Relaxed structures: Rb2PdSSe

Films of Rb2PdSSe with (100) faces were cut to different thicknesses. Each has the bulk's composition, and bare surfaces. Indices refer to the conventional cell of the ordered crystal (Imm2). The in-plane lattice was held at the bulk's, and all atoms relaxed.

Rb2PdSSe (Imm2), relaxed in r2SCAN+rVV10:
{"group": "Imm2", "cell": {"a": 3.706, "b": 9.902, "c": 7.448}, "sites": [["Pd", "2a", 0, 0, 0.5204], ["Rb", "4d", 0, 0.192, 0.0007], ["S", "2b", 0, 0.5, 0.2245], ["Se", "2b", 0, 0.5, 0.7982]]}

The (100) surface of Rb2PdSSe (Imm2), 3.7 Å film, relaxed in r2SCAN:
10
Lattice="7.5208 0 0 0 10.0104 0 0 0 14.8547" pbc="T T F"
Pd 0.361 5.005 5.88
Rb 3.671 2.457 6.252
Rb 3.671 7.553 6.252
Se 5.796 5.005 6.853
S 5.638 0 7.418
S 1.878 5.005 7.437
Se 2.036 0 8.002
Rb 7.431 2.548 8.603
Rb 7.431 7.462 8.603
Pd 4.121 0 8.974

The (100) surface of Rb2PdSSe (Imm2), 3.7 Å film, relaxed in PBEsol:
10
Lattice="7.3585 0 0 0 9.9319 0 0 0 14.8547" pbc="T T F"
Pd 0.361 4.966 5.934
Rb 3.583 2.421 6.252
Rb 3.583 7.511 6.252
Se 5.63 4.966 6.876
S 5.566 0 7.388
S 1.887 4.966 7.467
Se 1.95 0 7.979
Rb 7.263 2.545 8.603
Rb 7.263 7.387 8.603
Pd 4.04 0 8.921

The (100) surface of Rb2PdSSe (Imm2), 3.7 Å film, relaxed in r2SCAN+rVV10:
10
Lattice="7.4481 0 0 0 9.9023 0 0 0 14.8547" pbc="T T F"
Pd 0.385 4.951 5.915
Rb 3.615 2.422 6.223
Rb 3.615 7.481 6.223
Se 5.729 4.951 6.843
S 5.608 0 7.367
S 1.884 4.951 7.487
Se 2.005 0 8.011
Rb 7.339 2.53 8.632
Rb 7.339 7.373 8.632
Pd 4.109 0 8.94

The (100) surface of Rb2PdSSe (Imm2), 5.6 Å film, relaxed in r2SCAN:
15
Lattice="7.5208 0 0 0 10.0104 0 0 0 16.7094" pbc="T T F"
Rb 3.816 2.97 6.214
Rb 3.816 7.041 6.214
Se 2.392 0 6.327
S 5.064 0 6.391
Pd 0.265 5.005 6.955
Pd 3.841 0 8.355
Rb 7.504 1.827 8.355
S 2.076 5.005 8.355
Se 5.78 5.005 8.355
Rb 7.504 8.184 8.355
Pd 0.265 5.005 9.754
S 5.064 0 10.318
Se 2.392 0 10.382
Rb 3.816 2.97 10.495
Rb 3.816 7.041 10.495

The (100) surface of Rb2PdSSe (Imm2), 5.6 Å film, relaxed in PBEsol:
15
Lattice="7.3585 0 0 0 9.9319 0 0 0 16.7094" pbc="T T F"
Rb 3.734 2.94 6.23
Rb 3.734 6.992 6.23
Se 2.339 0 6.325
S 4.944 0 6.392
Pd 0.27 4.966 6.967
Pd 3.742 0 8.355
Rb 7.341 1.814 8.355
S 2.063 4.966 8.355
Se 5.64 4.966 8.355
Rb 7.341 8.117 8.355
Pd 0.27 4.966 9.742
S 4.944 0 10.318
Se 2.339 0 10.385
Rb 3.734 2.94 10.479
Rb 3.734 6.992 10.479

The (100) surface of Rb2PdSSe (Imm2), 5.6 Å film, relaxed in r2SCAN+rVV10:
15
Lattice="7.4481 0 0 0 9.9023 0 0 0 16.7094" pbc="T T F"
Rb 3.782 2.952 6.211
Rb 3.782 6.95 6.211
Se 2.357 0 6.33
S 5.031 0 6.395
Pd 0.258 4.951 6.955
Pd 3.803 0 8.355
Rb 7.431 1.804 8.355
S 2.065 4.951 8.355
Se 5.707 4.951 8.355
Rb 7.431 8.098 8.355
Pd 0.258 4.951 9.754
S 5.031 0 10.314
Se 2.357 0 10.379
Rb 3.782 2.952 10.499
Rb 3.782 6.95 10.499

The (100) surface of Rb2PdSSe (Imm2), 7.4 Å film, relaxed in r2SCAN:
20
Lattice="7.5208 0 0 0 10.0104 0 0 0 18.5641" pbc="T T F"
Rb 3.757 3.052 6.094
Rb 3.757 6.959 6.094
Se 2.617 0 6.583
S 4.882 0 6.658
Pd 0.268 5.005 6.876
Se 5.709 5.005 8.03
Rb 0.016 1.92 8.226
S 2.054 5.005 8.203
Rb 0.016 8.091 8.226
Pd 3.915 0 8.825
Pd 0.155 5.005 9.739
Rb 3.777 3.086 10.338
Rb 3.777 6.925 10.338
S 5.815 0 10.361
Se 1.948 0 10.535
Pd 4.028 0 11.688
S 1.122 5.005 11.906
Se 6.378 5.005 11.981
Rb 7.518 1.953 12.47
Rb 7.518 8.057 12.47

The (100) surface of Rb2PdSSe (Imm2), 7.4 Å film, relaxed in PBEsol:
20
Lattice="7.3585 0 0 0 9.9319 0 0 0 18.5641" pbc="T T F"
Rb 3.688 3.007 6.115
Rb 3.688 6.925 6.115
Se 2.544 0 6.664
S 4.815 0 6.69
Pd 0.227 4.966 6.927
Se 5.539 4.966 8.085
Rb 7.345 1.913 8.244
S 2.054 4.966 8.176
Rb 7.345 8.019 8.244
Pd 3.884 0 8.826
Pd 0.204 4.966 9.738
Rb 3.665 3.053 10.32
Rb 3.665 6.879 10.32
S 5.733 0 10.389
Se 1.86 0 10.479
Pd 3.906 0 11.638
S 1.136 4.966 11.874
Se 6.223 4.966 11.901
Rb 0.008 1.959 12.45
Rb 0.008 7.973 12.45

The (100) surface of Rb2PdSSe (Imm2), 7.4 Å film, relaxed in r2SCAN+rVV10:
20
Lattice="7.4481 0 0 0 9.9023 0 0 0 18.5641" pbc="T T F"
Rb 3.728 3.023 6.075
Rb 3.728 6.879 6.075
Se 2.587 0 6.608
S 4.855 0 6.675
Pd 0.25 4.951 6.864
Se 5.637 4.951 8.039
Rb 0.013 1.894 8.236
S 2.041 4.951 8.183
Rb 0.013 8.009 8.236
Pd 3.881 0 8.838
Pd 0.157 4.951 9.726
Rb 3.737 3.057 10.328
Rb 3.737 6.845 10.328
S 5.765 0 10.381
Se 1.912 0 10.525
Pd 3.974 0 11.7
S 1.13 4.951 11.889
Se 6.311 4.951 11.956
Rb 0.004 1.928 12.489
Rb 0.004 7.974 12.489
